NaCr6Ag2O12 (P-3)

The starting structure is that of NaLi2Ru6O12 (P-3), with Ru replaced by Cr, and Li replaced by Ag.

VASP relaxed the atoms and the lattice in PBE+U, with PBE PAW potentials (O, Na_pv, Cr_pv, Ag), a 520 eV cutoff, Gaussian smearing of 0.05 eV, U = 3.7 eV on Cr d and 3×3×8 k-points along the computed cell's own vectors. r2SCAN was run once at that geometry, with no U, from the same starting spins. Its potential for Cr has the 3p shell in the core. The spins are collinear and spin–orbit coupling is left out, so no moment has an orbital part. An atom's moment is the part within a sphere round it, so the atoms' moments needn't add up to the cell's. In a test, such moments on V to Ni lay typically 0.2 to 0.4 μB from measured ordered moments. In a test, a search of spin orders like the one below ended with antiparallel spins for three in four known antiferromagnets, and with parallel ones for seven in eight ferromagnets.

Computing times, on virtual CPUs of a shared server
Method | k-points | Work | Runs | Total CPU time
PBE+U (VASP) | 3×3×8 | 1 cell of 21 atoms, relaxed | 5 | 3 h
r2SCAN (VASP) | 3×3×8 | 1 cell of 21 atoms, fixed geometry | 1 | 42 min
A total includes any relaxation, mostly from another method's geometry, and further runs for band edges, spin states, other properties or references, whose cells and meshes can differ.

In a metal, r2SCAN tends to overstate moments. The PBE+U formation energy is against the pure elements, each relaxed by the same method but with no U on Cr. It includes the fitted corrections of Wang et al. (2021) that the Materials Project uses: −0.687 eV for each O and −1.999 eV for each Cr. In a test on known compounds, such values lay typically 0.05 eV per atom from measured enthalpies, and over 0.18 in one case of ten. It doesn't show whether the crystal is stable against other compounds.

The crystal is trigonal, P-3 (No. 147), with a = 9.282 Å, c = 3.032 Å. These and the sites are of the conventional cell, and the computed one has 21 atoms.

Element | Site | Position | Spin moment in PBE+U (μB) | Spin moment in r2SCAN (μB)
O | 6g | 0.5950, 0.1152, 0.2499 | −0.20 | −0.13
O | 6g | 0.1962, 0.3011, 0.2487 | −0.11 | −0.07
Na | 1a | 0, 0, 0 | 0.00 | 0.00
Cr | 6g | 0.0114, 0.3532, 0.2511 | 2.84 | 2.70
Ag | 2d | 1/3, 2/3, 0.2490 | −0.23 | −0.15

Property | Method and value
Net spin moment of the 21-atom cell | PBE+U gives 15.00 μB, r2SCAN gives 15.00 μB
Formation energy | PBE+U gives −1.849 eV/atom
Volume | PBE+U gives 10.77 Å³ per atom

In PBE+U the state given has parallel spins, and no gap or one of under 0.1 eV. Its spins started with sizes of 4 μB on Cr. The crystal was first relaxed from a start with parallel spins, and two other patterns of signs were then tried at that geometry. The first state is the one given. The nearest other had antiparallel spins that don't cancel, with a net moment of 4.61 μB for this cell, and lay 45 meV per atom of Cr above it. An order that wasn't tried may lie lower. The relaxation kept the symmetry of the atoms and their starting spins. Any distortions of under 0.02 Å were then averaged out.